Relaxed structures: GeS2

Biaxial strain was applied to GeS2 in the (001) plane. Positive strain is tensile. The atoms and the rest of the lattice relaxed, so that the only stress is the imposed one.

GeS2 (I-42d), -1.5% biaxial strain in the (001) plane, relaxed in HSE06 (our DFT code):
{"group": "I-42d", "cell": {"a": 5.646, "c": 9.154}, "sites": [["Ge", "4a", 0, 0, 0], ["S", "8d", 0.2274, 0.75, 0.125]]}

GeS2 (I-42d), -1.5% biaxial strain in the (001) plane, relaxed in PBEsol (GPAW):
{"group": "I-42d", "cell": {"a": 5.486, "c": 9.193}, "sites": [["Ge", "4a", 0, 0, 0], ["S", "8d", 0.2445, 0.75, 0.125]]}

GeS2 (I-42d), -1.5% biaxial strain in the (001) plane, relaxed in r2SCAN (our DFT code):
{"group": "I-42d", "cell": {"a": 5.594, "c": 9.166}, "sites": [["Ge", "4a", 0, 0, 0], ["S", "8d", 0.2325, 0.75, 0.125]]}

GeS2 (I-42d), -1.5% biaxial strain in the (001) plane, relaxed in HISS (our DFT code):
{"group": "I-42d", "cell": {"a": 5.57, "c": 9.133}, "sites": [["Ge", "4a", 0, 0, 0], ["S", "8d", 0.229, 0.75, 0.125]]}

GeS2 (I-42d), -1.5% biaxial strain in the (001) plane, relaxed in LDA (CP2K) (doubtful: it relaxed to a cell whose proportions differ from the given one's by over 8%):
{"group": "I-42d", "cell": {"a": 5.249, "c": 9.325}, "sites": [["Ge", "4a", 0, 0, 0], ["S", "8d", 0.2452, 0.75, 0.625]]}

GeS2 (I-42d), +1.5% biaxial strain in the (001) plane, relaxed in HSE06 (our DFT code):
{"group": "I-42d", "cell": {"a": 5.818, "c": 8.877}, "sites": [["Ge", "4a", 0, 0, 0], ["S", "8d", 0.2182, 0.75, 0.125]]}

GeS2 (I-42d), +1.5% biaxial strain in the (001) plane, relaxed in PBEsol (GPAW):
{"group": "I-42d", "cell": {"a": 5.654, "c": 8.884}, "sites": [["Ge", "4a", 0, 0, 0], ["S", "8d", 0.2355, 0.75, 0.125]]}

GeS2 (I-42d), +1.5% biaxial strain in the (001) plane, relaxed in r2SCAN (our DFT code):
{"group": "I-42d", "cell": {"a": 5.765, "c": 8.868}, "sites": [["Ge", "4a", 0, 0, 0], ["S", "8d", 0.2236, 0.75, 0.125]]}

GeS2 (I-42d), +1.5% biaxial strain in the (001) plane, relaxed in HISS (our DFT code):
{"group": "I-42d", "cell": {"a": 5.74, "c": 8.854}, "sites": [["Ge", "4a", 0, 0, 0], ["S", "8d", 0.2199, 0.75, 0.125]]}

GeS2 (I-42d), +1.5% biaxial strain in the (001) plane, relaxed in LDA (CP2K) (doubtful: it relaxed to a cell whose proportions differ from the given one's by over 8%):
{"group": "I-42d", "cell": {"a": 5.409, "c": 9.015}, "sites": [["Ge", "4a", 0, 0, 0], ["S", "8d", 0.246, 0.75, 0.125]]}

GeS2 (I-42d), +3% biaxial strain in the (001) plane, relaxed in HSE06 (our DFT code):
{"group": "I-42d", "cell": {"a": 5.904, "c": 8.748}, "sites": [["Ge", "4a", 0, 0, 0], ["S", "8d", 0.2136, 0.75, 0.125]]}

GeS2 (I-42d), +3% biaxial strain in the (001) plane, relaxed in PBEsol (GPAW):
{"group": "I-42d", "cell": {"a": 5.737, "c": 8.737}, "sites": [["Ge", "4a", 0, 0, 0], ["S", "8d", 0.231, 0.75, 0.125]]}

GeS2 (I-42d), +3% biaxial strain in the (001) plane, relaxed in r2SCAN (our DFT code):
{"group": "I-42d", "cell": {"a": 5.85, "c": 8.729}, "sites": [["Ge", "4a", 0, 0, 0], ["S", "8d", 0.2191, 0.75, 0.125]]}

GeS2 (I-42d), +3% biaxial strain in the (001) plane, relaxed in LDA (VASP) (doubtful: it relaxed to a cell whose proportions differ from the given one's by over 8%):
{"group": "I-42d", "cell": {"a": 5.513, "c": 8.88}, "sites": [["Ge", "4a", 0, 0, 0], ["S", "8d", 0.2428, 0.75, 0.125]]}

GeS2 (I-42d), +3% biaxial strain in the (001) plane, relaxed in HISS (our DFT code):
{"group": "I-42d", "cell": {"a": 5.824, "c": 8.722}, "sites": [["Ge", "4a", 0, 0, 0], ["S", "8d", 0.2153, 0.75, 0.125]]}

GeS2 (I-42d), +3% biaxial strain in the (001) plane, other dimensions held, relaxed in HSE06 (our DFT code):
{"group": "I-42d", "cell": {"a": 5.904, "c": 9.012}, "sites": [["Ge", "4a", 0, 0, 0], ["S", "8d", 0.2105, 0.75, 0.125]]}

GeS2 (I-42d), +3% biaxial strain in the (001) plane, other dimensions held, relaxed in PBEsol (GPAW):
{"group": "I-42d", "cell": {"a": 5.737, "c": 9.037}, "sites": [["Ge", "4a", 0, 0, 0], ["S", "8d", 0.2273, 0.75, 0.125]]}

GeS2 (I-42d), +3% biaxial strain in the (001) plane, other dimensions held, relaxed in r2SCAN (our DFT code):
{"group": "I-42d", "cell": {"a": 5.85, "c": 9.013}, "sites": [["Ge", "4a", 0, 0, 0], ["S", "8d", 0.2158, 0.75, 0.125]]}

GeS2 (I-42d), +3% biaxial strain in the (001) plane, other dimensions held, relaxed in HISS (our DFT code):
{"group": "I-42d", "cell": {"a": 5.824, "c": 8.991}, "sites": [["Ge", "4a", 0, 0, 0], ["S", "8d", 0.212, 0.75, 0.125]]}

GeS2 (I-42d), +3% biaxial strain in the (001) plane, other dimensions held, relaxed in LDA (CP2K) (doubtful: it relaxed to a cell whose proportions differ from the given one's by over 8%):
{"group": "I-42d", "cell": {"a": 5.489, "c": 9.169}, "sites": [["Ge", "4a", 0, 0, 0], ["S", "8d", 0.2382, 0.75, 0.125]]}
